Relaxed structures: La3YO6

In La3YO6, one O atom in 18 was replaced by F or Cl. All runs used one cell of 30 atoms, in which the atoms and the lattice relaxed.

La3YO6 (P-6m2), relaxed in r2SCAN+SOC:
{"group": "P-6m2", "cell": {"a": 6.252, "c": 6.443}, "sites": [["La", "1b", 0, 0, 0.5], ["La", "1e", "2/3", "1/3", 0], ["La", "1f", "2/3", "1/3", 0.5], ["O", "6n", 0.3253, 0.1627, 0.2426], ["Y", "1a", 0, 0, 0]]}

La3YO6 (P-6m2), relaxed in HSE06:
{"group": "P-6m2", "cell": {"a": 6.237, "c": 6.417}, "sites": [["La", "1a", 0, 0, 0], ["La", "1c", "1/3", "2/3", 0], ["La", "1d", "1/3", "2/3", 0.5], ["O", "6n", 0.1628, 0.3257, 0.2571], ["Y", "1b", 0, 0, 0.5]]}

F substituting for O in La3YO6 (P-6m2), 1 in 18, relaxed in r2SCAN:
30
Lattice="-3.1282 5.41 6.4471 -3.1206 -5.4098 6.4505 6.2572 -0.0064 6.4529" pbc="T T T"
Y -0.019 -0.005 1.618
O -0.034 -1.765 3.177
O -1.527 0.877 3.174
O 1.511 0.895 3.169
La -0.001 0.012 4.835
O -1.572 -4.53 6.491
O 0.026 -1.782 6.497
O -1.515 0.871 6.506
O 1.53 0.875 6.496
O 4.728 0.88 6.499
O -3.124 3.655 6.5
Y 0.009 0.009 8.044
La -3.108 1.805 8.036
La -0.064 -3.576 8.101
La 3.13 1.789 8.066
O -0.001 -1.76 9.623
O 1.537 0.855 9.625
O -1.52 0.896 9.671
La 0.059 -0.028 11.244
La -3.201 1.851 11.224
La 0.005 -3.627 11.308
La 3.152 1.803 11.282
O -0.03 -1.738 12.95
F -1.505 0.868 12.976
O 1.49 0.884 12.96
Y 0.086 -0.052 14.578
O -1.51 0.854 16.005
O 0.057 -1.765 16.085
O 1.541 0.871 16.086
La -0.01 -0.009 17.758

F substituting for O in La3YO6 (P-6m2), 1 in 18, relaxed in PBEsol:
30
Lattice="-3.1096 5.3697 6.3942 -3.0963 -5.3679 6.3991 6.2128 -0.0106 6.4" pbc="T T T"
Y -0.02 -0.004 1.604
O -1.518 0.871 3.15
O 1.501 0.889 3.145
O -0.034 -1.753 3.153
La -0.002 0.012 4.796
O -1.56 -4.492 6.437
O 0.023 -1.77 6.443
O 1.52 0.867 6.442
O 4.692 0.87 6.445
O -3.104 3.627 6.444
O -1.506 0.866 6.451
La -0.06 -3.55 8.035
Y 0.007 0.008 7.979
La -3.087 1.791 7.971
La 3.108 1.772 8
O -0.001 -1.749 9.547
O 1.526 0.846 9.549
O -1.512 0.89 9.594
La -3.18 1.837 11.134
La 0.007 -3.601 11.216
La 0.056 -0.029 11.154
La 3.129 1.785 11.19
O -0.027 -1.73 12.842
F -1.498 0.861 12.869
O 1.482 0.873 12.852
Y 0.083 -0.054 14.458
O -1.502 0.846 15.879
O 0.057 -1.755 15.955
O 1.529 0.862 15.956
La -0.012 -0.011 17.613

F substituting for O in La3YO6 (P-6m2), 1 in 18, relaxed in r2SCAN+SOC:
30
Lattice="-3.1275 5.41 6.4473 -3.1201 -5.4087 6.4498 6.2567 -0.0057 6.453" pbc="T T T"
Y -0.019 -0.005 1.618
O -0.033 -1.764 3.176
O -1.526 0.877 3.174
O 1.511 0.896 3.17
La -0.001 0.011 4.835
O -1.571 -4.529 6.491
O 0.026 -1.782 6.496
O -1.515 0.871 6.507
O 1.531 0.875 6.495
O 4.728 0.881 6.499
O -3.123 3.655 6.499
Y 0.009 0.01 8.044
La -3.107 1.805 8.036
La -0.063 -3.575 8.101
La 3.13 1.789 8.066
O -0.001 -1.758 9.622
O 1.538 0.856 9.625
O -1.52 0.897 9.671
La 0.06 -0.027 11.243
La -3.2 1.851 11.224
La 0.004 -3.625 11.308
La 3.152 1.804 11.282
O -0.03 -1.736 12.949
F -1.505 0.869 12.975
O 1.49 0.885 12.96
Y 0.087 -0.051 14.578
O -1.509 0.855 16.004
O 0.058 -1.764 16.085
O 1.542 0.872 16.086
La -0.009 -0.007 17.758

F substituting for O in La3YO6 (P-6m2), 1 in 18, relaxed in HSE06:
30
Lattice="-3.1242 5.4003 6.4165 -3.1134 -5.3988 6.4204 6.248 -0.0085 6.4235" pbc="T T T"
Y -0.022 -0.004 1.611
O -0.036 -1.762 3.164
O -1.524 0.876 3.16
O 1.511 0.895 3.158
La -0.002 0.014 4.812
O -1.567 -4.517 6.457
O 0.025 -1.781 6.465
O -1.511 0.871 6.477
O 1.529 0.872 6.464
O 4.719 0.876 6.465
O -3.119 3.648 6.467
Y 0.011 0.01 8.004
La -3.101 1.803 7.995
La 3.127 1.782 8.031
La -0.063 -3.569 8.067
O 0 -1.759 9.581
O -1.52 0.898 9.635
O 1.536 0.85 9.582
La 0.062 -0.029 11.189
La 3.15 1.797 11.227
La -3.2 1.852 11.167
La 0.007 -3.621 11.261
O -0.026 -1.737 12.887
F -1.507 0.869 12.907
O 1.492 0.878 12.9
Y 0.093 -0.057 14.513
O -1.507 0.85 15.929
O 0.062 -1.763 16.011
O 1.54 0.869 16.013
La -0.009 -0.012 17.677

Cl substituting for O in La3YO6 (P-6m2), 1 in 18, relaxed in r2SCAN:
30
Lattice="-3.2205 5.4285 6.4596 -3.1174 -5.3507 6.4464 6.3409 -0.0514 6.4586" pbc="T T T"
Y -0.073 -0.041 1.618
O -0.06 -1.773 3.179
O 1.481 0.852 3.172
La -0.052 0.029 4.841
O -0.223 -1.728 6.517
O 1.539 0.797 6.493
O 4.758 0.824 6.498
O -1.492 0.981 6.512
Y -0.042 0.009 8.04
La -3.124 1.781 8.05
La -0.113 -3.557 8.111
La 3.134 1.722 8.072
O -0.013 -1.79 9.633
O 1.544 0.808 9.62
O 4.76 0.801 9.619
O -1.563 0.864 9.679
La 0.094 -0.06 11.23
La -3.339 1.922 11.223
La 0.019 -3.678 11.306
La 3.197 1.731 11.304
O -4.794 0.88 12.943
O -0.125 -1.705 12.974
O 1.71 0.652 12.957
Cl -0.914 2.007 12.982
O 3.077 3.586 12.973
Y 0.157 -0.075 14.616
O -1.592 0.801 16.019
O 0.091 -1.774 16.097
O 1.534 0.862 16.112
La -0.07 -0.019 17.774

Cl substituting for O in La3YO6 (P-6m2), 1 in 18, relaxed in PBEsol:
30
Lattice="-3.1929 5.3848 6.403 -3.0953 -5.3159 6.3945 6.2941 -0.051 6.4059" pbc="T T T"
Y -0.069 -0.039 1.605
O 1.471 0.847 3.149
O -0.06 -1.761 3.153
La -0.051 0.024 4.802
O 1.528 0.793 6.437
O 4.723 0.819 6.442
O -0.21 -1.722 6.46
O -1.484 0.966 6.459
La -0.111 -3.536 8.042
Y -0.037 0.004 7.976
La 3.114 1.709 8.002
La -3.101 1.765 7.982
O 1.537 0.797 9.541
O 4.725 0.797 9.542
O -0.015 -1.78 9.552
O -1.551 0.857 9.607
La 0.095 -0.063 11.14
La -3.302 1.897 11.128
La 0.018 -3.655 11.208
La 3.174 1.717 11.207
O 1.693 0.651 12.848
O -4.754 0.867 12.833
O -0.117 -1.702 12.863
Cl -0.915 1.969 12.873
O 3.062 3.555 12.861
Y 0.152 -0.076 14.492
O -1.585 0.792 15.893
O 0.088 -1.768 15.964
O 1.526 0.847 15.978
La -0.064 -0.024 17.626

Cl substituting for O in La3YO6 (P-6m2), 1 in 18, relaxed in r2SCAN+SOC:
30
Lattice="-3.22 5.4276 6.4592 -3.1177 -5.3501 6.4459 6.3399 -0.0508 6.4578" pbc="T T T"
Y -0.073 -0.041 1.618
O -0.06 -1.773 3.178
O 1.481 0.852 3.173
La -0.052 0.029 4.841
O -0.223 -1.727 6.516
O 1.538 0.798 6.492
O 4.756 0.824 6.497
O -1.492 0.981 6.512
Y -0.042 0.009 8.039
La -3.123 1.78 8.049
La -0.114 -3.557 8.11
La 3.133 1.722 8.071
O -0.014 -1.791 9.633
O 1.544 0.807 9.619
O 4.759 0.801 9.618
O -1.562 0.864 9.678
La 0.095 -0.06 11.229
La -3.34 1.921 11.222
La 0.017 -3.677 11.304
La 3.196 1.731 11.302
O -4.795 0.88 12.942
O -0.125 -1.704 12.973
O 1.709 0.653 12.957
Cl -0.914 2.007 12.98
O 3.077 3.586 12.972
Y 0.156 -0.075 14.615
O -1.593 0.8 16.017
O 0.09 -1.774 16.095
O 1.532 0.862 16.112
La -0.071 -0.018 17.772

Cl substituting for O in La3YO6 (P-6m2), 1 in 18, relaxed in HSE06:
30
Lattice="-3.2141 5.4247 6.4366 -3.1164 -5.3457 6.4199 6.3233 -0.0462 6.4289" pbc="T T T"
Y -0.075 -0.038 1.613
O -0.065 -1.771 3.165
O 1.476 0.857 3.163
La -0.054 0.031 4.82
O -0.219 -1.725 6.488
O 1.531 0.806 6.464
O 4.743 0.826 6.466
O -1.494 0.98 6.486
Y -0.045 0.014 8.002
La 3.126 1.724 8.039
La -3.12 1.785 8.015
La -0.124 -3.548 8.083
O -0.019 -1.786 9.598
O 1.539 0.811 9.581
O 4.745 0.808 9.579
O -1.566 0.868 9.643
La 0.095 -0.058 11.178
La -3.342 1.926 11.175
La 0.01 -3.671 11.263
La 3.188 1.737 11.254
O -0.122 -1.7 12.92
O 1.695 0.667 12.904
O -4.786 0.889 12.888
Cl -0.942 1.972 12.925
O 3.073 3.591 12.917
Y 0.155 -0.077 14.558
O 0.085 -1.767 16.032
O -1.602 0.804 15.962
O 1.521 0.867 16.047
La -0.079 -0.012 17.702
